Relaxed structures: RbKS

Films of RbKS were cut with (001), (010), (100) or (110) faces. Each has the bulk's composition, and bare surfaces. The in-plane lattice was held at the bulk's, and all atoms relaxed.

RbKS (Pnma), relaxed in HSE06:
{"group": "Pnma", "cell": {"a": 8.3, "b": 4.999, "c": 9.505}, "sites": [["K", "4c", 0.1461, 0.25, 0.4255], ["Rb", "4c", 0.0229, 0.25, 0.8242], ["S", "4c", 0.2365, 0.75, 0.6103]]}

The (001) surface of RbKS (Pnma), 9.4 Å film, relaxed in HSE06:
12
Lattice="8.2989 0 0 0 5.0046 0 0 0 21.0182" pbc="T T F"
Rb 4.497 3.753 6.51
K 0.961 1.251 7.307
S 6.22 1.251 7.443
S 2.012 3.753 8.884
K 7.119 3.753 9.011
Rb 4.088 1.251 9.82
Rb 8.237 1.251 11.199
K 2.97 3.753 12.007
S 6.162 3.753 12.134
S 2.071 1.251 13.576
K 5.11 1.251 13.711
Rb 0.347 3.753 14.508

The (001) surface of RbKS (Pnma), 9.4 Å film, relaxed in PBEsol:
12
Lattice="8.1623 0 0 0 4.9315 0 0 0 21.0182" pbc="T T F"
Rb 4.397 3.699 6.551
K 0.961 1.233 7.331
S 6.112 1.233 7.467
S 1.98 3.699 8.924
K 6.99 3.699 9.025
Rb 4.046 1.233 9.861
Rb 8.127 1.233 11.157
K 2.909 3.699 11.993
S 6.061 3.699 12.094
S 2.031 1.233 13.551
K 5.042 1.233 13.688
Rb 0.316 3.699 14.467

The (001) surface of RbKS (Pnma), 9.4 Å film, relaxed in r2SCAN:
12
Lattice="8.2467 0 0 0 4.9942 0 0 0 21.0182" pbc="T T F"
Rb 4.44 3.746 6.533
K 0.975 1.249 7.31
S 6.18 1.249 7.458
S 1.99 3.746 8.92
K 7.06 3.746 9.017
Rb 4.094 1.249 9.901
Rb 8.218 1.249 11.117
K 2.936 3.746 12.001
S 6.114 3.746 12.098
S 2.057 1.249 13.56
K 5.098 1.249 13.708
Rb 0.317 3.746 14.485

The (010) surface of RbKS (Pnma), 9.9 Å film, relaxed in HSE06:
24
Lattice="9.5033 0 0 0 8.2989 0 0 0 20.3972" pbc="T T F"
K 3.665 0.921 6.13
K 1.086 5.07 6.13
Rb 7.874 0.257 6.647
Rb 6.381 4.407 6.647
S 0.953 2.102 6.749
S 3.799 6.252 6.749
S 5.745 1.904 8.655
S 8.51 6.053 8.655
Rb 3.068 3.823 8.886
Rb 1.683 7.973 8.886
K 8.757 2.953 9.093
K 5.498 7.102 9.093
K 4.006 1.197 11.304
K 0.746 5.346 11.304
Rb 7.82 0.326 11.512
Rb 6.435 4.476 11.512
S 0.993 2.246 11.743
S 3.758 6.395 11.743
S 5.704 2.047 13.649
S 8.55 6.196 13.649
Rb 3.122 3.892 13.75
Rb 1.629 8.042 13.75
K 8.417 3.229 14.267
K 5.838 7.378 14.267

The (010) surface of RbKS (Pnma), 9.9 Å film, relaxed in PBEsol:
24
Lattice="9.3999 0 0 0 8.1623 0 0 0 20.3972" pbc="T T F"
K 3.636 0.929 6.176
K 1.064 5.01 6.176
Rb 7.772 0.254 6.684
Rb 6.328 4.335 6.684
S 0.939 2.071 6.796
S 3.761 6.152 6.796
S 5.68 1.881 8.679
S 8.42 5.962 8.679
Rb 3.025 3.772 8.912
Rb 1.675 7.853 8.912
K 8.657 2.896 9.117
K 5.443 6.977 9.117
K 3.957 1.185 11.28
K 0.743 5.266 11.28
Rb 7.725 0.31 11.485
Rb 6.374 4.391 11.485
S 0.98 2.201 11.718
S 3.72 6.282 11.718
S 5.639 2.01 13.601
S 8.461 6.091 13.601
Rb 3.072 3.827 13.713
Rb 1.628 7.908 13.713
K 8.336 3.152 14.221
K 5.764 7.233 14.221

The (010) surface of RbKS (Pnma), 9.9 Å film, relaxed in r2SCAN:
24
Lattice="9.4759 0 0 0 8.2467 0 0 0 20.3972" pbc="T T F"
K 3.645 0.962 6.131
K 1.093 5.085 6.131
Rb 7.794 0.236 6.642
Rb 6.42 4.36 6.642
S 0.904 2.107 6.73
S 3.834 6.231 6.73
S 5.702 1.904 8.685
S 8.512 6.027 8.685
Rb 3.026 3.846 8.905
Rb 1.712 7.969 8.905
K 8.714 2.918 9.104
K 5.5 7.042 9.104
K 3.976 1.205 11.293
K 0.762 5.329 11.293
Rb 7.764 0.278 11.492
Rb 6.45 4.401 11.492
S 0.964 2.219 11.712
S 3.774 6.343 11.712
S 5.642 2.016 13.667
S 8.572 6.139 13.667
Rb 3.056 3.887 13.755
Rb 1.682 8.01 13.755
K 8.383 3.161 14.266
K 5.831 7.285 14.266

The (100) surface of RbKS (Pnma), 12.2 Å film, relaxed in HSE06:
18
Lattice="5.0046 0 0 0 9.5033 0 0 0 24.8637" pbc="T T F"
Rb 1.251 7.756 6.738
K 1.251 3.882 7.301
S 3.753 5.885 7.976
S 1.251 1.044 8.495
K 3.753 8.918 9.172
Rb 3.753 3.076 10.036
Rb 1.251 6.456 10.584
K 1.251 0.712 11.612
S 3.753 8.458 12.347
S 1.251 3.706 12.516
K 3.753 5.463 13.252
Rb 3.753 1.704 14.28
Rb 1.251 7.828 14.828
K 1.251 4.166 15.692
S 3.753 5.796 16.369
S 1.251 1.134 16.888
K 3.753 8.633 17.563
Rb 3.753 3.004 18.126

The (100) surface of RbKS (Pnma), 12.2 Å film, relaxed in PBEsol:
18
Lattice="4.9315 0 0 0 9.3999 0 0 0 24.8637" pbc="T T F"
Rb 1.233 7.677 6.819
K 1.233 3.844 7.373
S 3.699 5.826 8.057
S 1.233 1.038 8.555
K 3.699 8.817 9.227
Rb 3.699 3.04 10.076
Rb 1.233 6.384 10.606
K 1.233 0.7 11.634
S 3.699 8.358 12.357
S 1.233 3.658 12.507
K 3.699 5.4 13.23
Rb 3.699 1.684 14.258
Rb 1.233 7.74 14.788
K 1.233 4.117 15.637
S 3.699 5.738 16.309
S 1.233 1.126 16.807
K 3.699 8.544 17.491
Rb 3.699 2.977 18.045

The (100) surface of RbKS (Pnma), 12.2 Å film, relaxed in r2SCAN:
18
Lattice="4.9942 0 0 0 9.4759 0 0 0 24.8637" pbc="T T F"
Rb 1.249 7.731 6.752
K 1.249 3.87 7.345
S 3.746 5.863 8.014
S 1.249 1.03 8.522
K 3.746 8.878 9.193
Rb 3.746 3.047 10.06
Rb 1.249 6.465 10.577
K 1.249 0.72 11.637
S 3.746 8.447 12.353
S 1.249 3.709 12.51
K 3.746 5.458 13.227
Rb 3.746 1.727 14.286
Rb 1.249 7.785 14.803
K 1.249 4.14 15.671
S 3.746 5.768 16.342
S 1.249 1.125 16.85
K 3.746 8.608 17.519
Rb 3.746 2.993 18.111

The (110) surface of RbKS (Pnma), 10.6 Å film, relaxed in HSE06:
30
Lattice="9.6912 0 0 0 9.5033 0 0 0 23.3558" pbc="T T F"
Rb 6.721 6.172 6.508
K 4.265 0.97 7.281
S 5.081 3.76 7.681
S 9.65 5.914 7.742
K 9.008 8.823 7.829
Rb 8.176 3.124 8.501
K 2.145 3.912 8.564
Rb 2.804 7.403 8.702
S 6.135 8.681 9.102
S 1.427 0.935 9.509
K 5.672 5.589 10.004
Rb 4.766 1.831 10.577
Rb 9.293 6.348 10.964
K 8.263 0.628 11.178
S 2.883 5.818 11.561
S 7.483 3.686 11.794
K 2.103 8.875 12.177
Rb 1.073 3.155 12.392
Rb 5.6 7.673 12.779
K 4.694 3.915 13.352
S 8.939 8.568 13.847
S 4.232 0.822 14.254
Rb 7.562 2.1 14.653
K 8.221 5.591 14.792
Rb 2.19 6.379 14.855
K 1.358 0.68 15.527
S 0.716 3.589 15.614
S 5.285 5.744 15.674
K 6.101 8.533 16.075
Rb 3.645 3.331 16.848

The (110) surface of RbKS (Pnma), 10.6 Å film, relaxed in PBEsol:
30
Lattice="9.5364 0 0 0 9.3999 0 0 0 23.3558" pbc="T T F"
Rb 6.602 6.136 6.589
K 4.188 0.97 7.322
S 5.018 3.72 7.749
S 9.493 5.874 7.813
K 8.872 8.759 7.853
Rb 8.072 3.097 8.553
K 2.125 3.903 8.649
Rb 2.771 7.348 8.745
S 6.035 8.591 9.132
S 1.417 0.939 9.54
K 5.606 5.54 10.034
Rb 4.69 1.814 10.585
Rb 9.14 6.301 10.986
K 8.124 0.617 11.18
S 2.832 5.754 11.551
S 7.369 3.646 11.805
K 2.077 8.783 12.176
Rb 1.061 3.099 12.37
Rb 5.51 7.586 12.771
K 4.594 3.859 13.322
S 8.784 8.461 13.816
S 4.166 0.809 14.224
Rb 7.429 2.052 14.611
K 8.075 5.497 14.707
Rb 2.128 6.303 14.803
K 1.328 0.64 15.503
S 0.708 3.526 15.543
S 5.183 5.68 15.607
K 6.012 8.43 16.034
Rb 3.598 3.264 16.767

The (110) surface of RbKS (Pnma), 10.6 Å film, relaxed in r2SCAN:
30
Lattice="9.641 0 0 0 9.4759 0 0 0 23.3558" pbc="T T F"
Rb 6.661 6.167 6.494
K 4.158 0.972 7.36
S 5.022 3.765 7.702
S 9.574 5.89 7.751
K 8.945 8.808 7.823
Rb 8.119 3.084 8.513
K 2.109 3.914 8.656
Rb 2.814 7.335 8.668
S 6.102 8.674 9.149
S 1.418 0.911 9.513
K 5.678 5.588 9.999
Rb 4.72 1.855 10.622
Rb 9.239 6.382 10.956
K 8.203 0.653 11.197
S 2.864 5.766 11.539
S 7.448 3.71 11.816
K 2.109 8.823 12.159
Rb 1.073 3.093 12.4
Rb 5.593 7.621 12.734
K 4.635 3.888 13.356
S 8.895 8.565 13.843
S 4.21 0.802 14.207
Rb 7.498 2.141 14.688
K 8.203 5.562 14.7
Rb 2.194 6.392 14.843
K 1.368 0.668 15.532
S 0.739 3.586 15.605
S 5.29 5.711 15.653
K 6.155 8.504 15.995
Rb 3.651 3.309 16.862
